Relaxed structures: Mg2GaAl3O8

One point defect at a time was put into Mg2GaAl3O8: O vacancy (next to 2 Al, 1 Ga and 1 Mg); Al vacancy (4-fold site); H interstitial. The perfect cell has 28 atoms. Its lattice was held, and the atoms relaxed.

A neutral O vacancy (next to 2 Al, 1 Ga and 1 Mg) in Mg2GaAl3O8 (C2/m), 28-atom cell, relaxed in PBE (VASP):
27
Lattice="0 -5.7573 0 -5.002 2.8787 0.0082 -3.268 0 -9.5295" pbc="T T T"
Mg -5.768 -1.457 -9.501
O -6.676 -0.022 -8.377
O -4.099 -4.329 -8.318
O -6.504 -2.903 -8.222
O -4.139 -1.558 -8.23
Al -3.229 -0.055 -7.678
Al -4.901 -3.07 -7.199
Al -6.738 0.041 -6.586
O -5.782 1.469 -6.056
O -3.451 -2.889 -6.018
O -3.27 0.009 -5.887
Ga -6.542 -2.32 -5.004
Mg -3.965 -1.458 -4.685
Mg -4.27 1.425 -4.708
O -5.065 -2.829 -3.654
O -2.525 -4.341 -3.502
O -4.883 -0.032 -3.477
O -2.475 -1.409 -3.426
Al -1.593 -2.858 -2.893
Al -3.257 -0.045 -2.404
Al -5.054 -2.876 -1.859
O -4.149 -1.396 -1.214
O -1.744 -0.009 -1.234
O -4.161 1.375 -1.239
O -1.614 -2.897 -1.093
Ga -4.993 -0.026 -0.036
Mg -2.515 1.415 -0.018

A neutral Al vacancy (4-fold site) in Mg2GaAl3O8 (C2/m), 28-atom cell, spin-polarized, relaxed in PBE (VASP):
27
Lattice="0 -5.7573 0 -5.002 2.8787 0.0082 -3.268 0 -9.5295" pbc="T T T"
O -6.702 0 -8.492
O -4.148 -4.265 -8.304
O -6.567 -2.879 -8.304
O -4.148 -1.492 -8.304
Al -3.266 0 -7.658
Al -4.999 -2.879 -7.249
O -3.651 -2.879 -5.998
O -5.666 -1.664 -5.965
O -5.666 1.664 -5.965
O -3.223 0 -5.865
Ga -6.603 -2.879 -4.714
Mg -4.121 -1.423 -4.691
Mg -4.121 1.423 -4.691
O -4.996 -2.879 -3.57
O -2.462 -4.38 -3.516
O -2.462 -1.377 -3.516
O -4.87 0 -3.484
Al -1.576 -2.879 -2.936
Al -3.307 0 -2.362
Al -5.03 -2.879 -1.805
O -4.138 -1.382 -1.264
O -1.74 0 -1.273
O -4.138 1.382 -1.264
O -1.604 -2.879 -1.14
Mg -2.495 -1.427 -0.033
Ga -5.004 0 -0.002
Mg -2.495 1.427 -0.033

A neutral H interstitial in Mg2GaAl3O8 (C2/m), 28-atom cell, relaxed in PBE (VASP):
29
Lattice="0 -5.7573 0 -5.002 2.8787 0.0082 -3.268 0 -9.5295" pbc="T T T"
Ga -8.104 -0.05 -9.237
O -6.52 -2.887 -8.305
O -6.484 -0.005 -8.321
O -4.141 -4.295 -8.228
O -4.143 -1.495 -8.221
Al -3.226 -0.02 -7.681
Al -4.985 -2.886 -7.141
Al -6.648 -0.008 -6.551
O -3.371 -2.888 -6.035
O -5.806 -1.526 -6.004
O -5.804 1.509 -6.005
O -3.268 -0.008 -5.911
Mg -4.168 -1.44 -4.799
Ga -1.664 -0.009 -4.785
Mg -4.169 1.427 -4.796
O -5.044 -2.88 -3.675
O -2.54 -4.422 -3.606
O -2.541 -1.353 -3.605
O -4.963 -0.008 -3.556
Al -1.71 -2.891 -3.179
Al -3.375 -0.002 -2.389
Al -5.019 -2.864 -1.883
O -1.828 -2.858 -1.393
O -4.117 -1.395 -1.296
O -1.734 0 -1.297
O -4.11 1.416 -1.333
H -0.851 -2.633 -1.238
Mg -2.464 -4.315 -0.051
Mg -2.458 -1.438 -0.03
